H12CrP4Cl2I (C2/m)

This crystal was built from H12CrN4Cl2I (C2/m) by replacing N by P.

PBEsol: plane-wave DFT (VASP), gave the structure
PET-OMat-S: machine-learned potential, relaxed for itself

Computing times, on virtual CPUs of a shared server
Method | k-points | Work | Runs | Total CPU time
PBEsol (VASP) | 3×3×3 or 4×4×3 | 3 cells of 20 atoms, relaxed | 46 | 2.6 h
PET-OMat-S | n/a | 3 cells of 20 atoms, relaxed, some with phonons and elastic constants | 132 | 0.9 min
This crystal was computed as one of a series. A total includes any relaxation, mostly from another method's geometry, and further runs for band edges, spin states, other properties or references, whose cells and meshes can differ.

Spin-orbit coupling is left out of the properties listed below, though the crystal holds I. The formation energy's elemental references include the I2 molecule and orthorhombic P. The spins were started parallel, and another order may lie lower.

Property | PBEsol | PET-OMat-S
Band gap (eV) | 1.09 | n/a
Formation energy (eV/atom) | −0.261 | −0.308
Spin moment per atom (μB) | 0.15 | n/a
Volume per atom (Å³) | 17.75 | 19.92
Bulk modulus (GPa) | n/a | 5

In PBEsol the valence edge is mainly Cr d and I p; the conduction edge is mainly Cr d.

At 0 K, PET-OMat-S finds no imaginary vibration at the zone centre.

{"space_group": "C2/m (No. 12)", "abc_angstrom": [10.596, 9.346, 7.656], "angles": [90, 110.55, 90], "sites": [["H", "8j", 0.3199, 0.2047, 0.3762], ["H", "8j", 0.2449, 0.3659, 0.1608], ["H", "8j", 0.4264, 0.236, 0.1806], ["P", "8j", 0.3707, 0.3176, 0.2945], ["Cl", "4i", 0.1582, 0, 0.3633], ["Cr", "2c", 0, 0, 0.5], ["I", "2b", 0, 0.5, 0]]}

Cr has 2 Cl at 2.27 and 4 P at 2.40 Å.